Relaxed structures: GeO2

The crystal structure of GeO2 was changed from rutile to anatase, Pnnm or fluorite. The composition was held, and the atoms and the lattice relaxed within each structure's symmetry.

GeO2 (P42/mnm), started as rutile, relaxed in revPBE+D3(BJ) (GPAW):
{"group": "P4_2/mnm", "cell": {"a": 4.455, "c": 2.905}, "sites": [["Ge", "2a", 0, 0, 0], ["O", "4f", 0.194, 0.806, 0.5]]}

GeO2 (I41/amd), relaxed in revPBE+D3(BJ) (GPAW):
{"group": "I4_1/amd", "origin": 2, "cell": {"a": 3.753, "c": 9.107}, "sites": [["Ge", "4a", 0, 0.25, 0.875], ["O", "8e", 0, 0.25, 0.0825]]}

GeO2 (I41/amd), relaxed in LDA (CP2K):
{"group": "I4_1/amd", "origin": 2, "cell": {"a": 3.676, "c": 8.99}, "sites": [["Ge", "4a", 0, 0.25, 0.875], ["O", "8e", 0, 0.25, 0.0808]]}

GeO2 (Fm-3m), unstable to distortion according to a learned potential, relaxed in revPBE+D3(BJ) (GPAW):
{"group": "Fm-3m", "cell": {"a": 4.791}, "sites": [["Ge", "4a", 0, 0, 0], ["O", "8c", 0.25, 0.25, 0.25]]}
